Orthorhombic Li2SeO4 from first principles

This crystal was derived from Li2SO4 (Cmcm) by replacing S by Se.

How was it computed?
VASP relaxed the cell in PBEsol, with PBE PAW potentials (Li_sv, O, Se), a 520 eV cutoff, Gaussian smearing of 0.02 eV. That geometry also served for the hybrid HSE06@PBE (GPAW). A copy was also relaxed with the machine-learned potential MACE-MPA-0.

Computing times, on virtual CPUs of a shared server
Method | k-points | One run
PBEsol (VASP) | 6×6×5 | not given
HSE06@PBE (GPAW) | 3×3×3 | 2.8 min on 2 CPUs
MACE-MPA-0 | n/a | under 1 s on 1 CPU
One run is the wall time to compute the 14-atom cell from scratch, at fixed geometry with those k-points, plus any analysis of its bands, orbitals and charges, which differs between methods.

Where are the atoms?
data_Li2SeO4
_symmetry_space_group_name_H-M 'Cmcm'
_symmetry_Int_Tables_number 63
_cell_length_a 5.716
_cell_length_b 8.552
_cell_length_c 6.22
_cell_angle_alpha 90
_cell_angle_beta 90
_cell_angle_gamma 90
loop_
_atom_site_label
_atom_site_fract_x
_atom_site_fract_y
_atom_site_fract_z
Li1 0 0.5 0
Li2 0 0.1667 0.75
O1 0.2295 0.0245 0.25
O2 0 0.2599 0.0339
Se1 0 0.1468 0.25

Se has 4 O at 1.66 to 1.68 Å.

What does the calculation predict?
Property | Method and value
Band gap (eV) | PBEsol gives 3.48, HSE06@PBE gives 5.56
Formation energy (eV/atom) | PBEsol gives −1.476, MACE-MPA-0 gives −1.536
Volume per atom (Å³) | PBEsol gives 10.86, MACE-MPA-0 gives 11.48
Mean static permittivity | PBEsol gives 10.8
Bulk modulus (GPa) | PBEsol gives 54, MACE-MPA-0 gives 54
Harmonic-mean electron mass (m_e) | PBEsol gives 0.718
Harmonic-mean hole mass (m_e) | PBEsol gives 2.30
Mean electronic permittivity | PBEsol gives 2.95

In PBEsol the gap is indirect; the valence edge is mainly O p. r2SCAN in the program VASP has no result, as its relaxation didn't settle in 14 steps.

What is known of its stability?
At 0 K, PBEsol finds no imaginary vibration at the zone centre.